Relaxed structures: AlGa3N2P2

Biaxial strain was applied to AlGa3N2P2 in the (0001) plane. Positive strain is tensile. The atoms and the rest of the lattice relaxed, so that the only stress is the imposed one.

AlGa3N2P2 (P3m1), +0.8% biaxial strain in the (0001) plane, relaxed in PBEsol:
{"group": "P3m1", "cell": {"a": 3.529, "c": 11.615}, "sites": [["Al", "1a", 0, 0, 0.7276], ["Ga", "1a", 0, 0, 0.2309], ["Ga", "1b", "1/3", "2/3", 0.0159], ["Ga", "1b", "1/3", "2/3", 0.5181], ["N", "1a", 0, 0, 0.063], ["N", "1a", 0, 0, 0.5648], ["P", "1b", "1/3", "2/3", 0.3156], ["P", "1b", "1/3", "2/3", 0.814]]}

AlGa3N2P2 (P3m1), +1.6% biaxial strain in the (0001) plane, relaxed in PBEsol:
{"group": "P3m1", "cell": {"a": 3.557, "c": 11.57}, "sites": [["Al", "1a", 0, 0, 0.7281], ["Ga", "1a", 0, 0, 0.2315], ["Ga", "1b", "1/3", "2/3", 0.0161], ["Ga", "1b", "1/3", "2/3", 0.5184], ["N", "1a", 0, 0, 0.0628], ["N", "1a", 0, 0, 0.5647], ["P", "1b", "1/3", "2/3", 0.3151], ["P", "1b", "1/3", "2/3", 0.8133]]}

AlGa3N2P2 (P3m1), +2.4% biaxial strain in the (0001) plane, relaxed in PBEsol:
{"group": "P3m1", "cell": {"a": 3.585, "c": 11.526}, "sites": [["Al", "1a", 0, 0, 0.7286], ["Ga", "1a", 0, 0, 0.2321], ["Ga", "1b", "1/3", "2/3", 0.0162], ["Ga", "1b", "1/3", "2/3", 0.5187], ["N", "1a", 0, 0, 0.0627], ["N", "1a", 0, 0, 0.5646], ["P", "1b", "1/3", "2/3", 0.3145], ["P", "1b", "1/3", "2/3", 0.8126]]}

AlGa3N2P2 (P3m1), +2.4% biaxial strain in the (0001) plane, other dimensions held, relaxed in PBEsol:
{"group": "P3m1", "cell": {"a": 3.585, "c": 11.66}, "sites": [["Al", "1a", 0, 0, 0.7282], ["Ga", "1a", 0, 0, 0.2315], ["Ga", "1b", "1/3", "2/3", 0.0158], ["Ga", "1b", "1/3", "2/3", 0.5182], ["N", "1a", 0, 0, 0.0634], ["N", "1a", 0, 0, 0.5653], ["P", "1b", "1/3", "2/3", 0.3146], ["P", "1b", "1/3", "2/3", 0.8129]]}
